Sc2Co3Ga (R-3m)

The starting structure is a calculated one from the Alexandria database (agm005683991).

Method
VASP relaxed the cell in r2SCAN, with PBE PAW potentials (Sc_sv, Co, Ga_d), a 450 eV cutoff, Gaussian smearing of 0.1 eV. That geometry also served for optB86b-vdW (VASP). A copy was also relaxed with PBEsol (GPAW) and the machine-learned potential MACE-MPA-0.

Computing times, on virtual CPUs of a shared Intel Xeon server
Method | k-points | One run
r2SCAN (VASP) | 9×9×9 | not given
r2SCAN (GPAW) | 9×9×9 | 4.8 min on 8 CPUs
PBEsol (GPAW) | 9×9×9 | 6.3 min on 2 CPUs
optB86b-vdW (VASP) | 9×9×9 | not given
MACE-MPA-0 | n/a | under 1 s on 1 CPU
PBEsol+DMFT (w2dynamics) | 12×12×12 | not given
One run is the wall time to compute the 6-atom cell from scratch, at fixed geometry with those k-points, plus any analysis of its bands, orbitals and charges, which differs between methods. DMFT's k-points and times are for primitive cells, which can have fewer atoms, and one run covers its bands and all the iterations of its loop.

The properties listed below are for a state with no moment on Co. The density of states is a broadened average over interpolated bands, and can be 20% or more from the value at the Fermi level itself.

Structure
The crystal is trigonal (R-3m). Its primitive cell in extended XYZ format, in Å:
6
Lattice="2.507 1.4474 3.8253 -2.507 1.4474 3.8253 0 -2.8948 3.8253" pbc="T T T"
Sc 0 0 4.298
Sc 0 0 7.177
Co 0 -1.447 1.913
Co 1.253 0.724 1.913
Co -1.253 0.724 1.913
Ga 0 0 0

Properties
Method | Formation energy (eV/atom) | Volume per atom (Å³) | Bulk modulus (GPa) | Density of states at E_F (states/eV per atom)
r2SCAN | −0.309 | 13.88 | n/a | 1.10
PBEsol | −0.449 | 13.73 | n/a | 1.28
MACE-MPA-0 | −0.438 | 14.21 | 124 | n/a
optB86b-vdW | n/a | n/a | n/a | 1.19

It has no band gap in r2SCAN, and the states at the Fermi level are mainly Co d. Dynamical mean-field theory (PBEsol+DMFT in w2dynamics; U = 7.3 eV and J = 0.88 eV on Co d) describes the paramagnet at 600 K. Such results depend on U and J. The paramagnet is a Fermi liquid. It has a mass enhancement of 1.4 and no large unscreened d moment.

Stability
At 0 K, MACE-MPA-0 finds no imaginary vibration in a supercell of 48 atoms.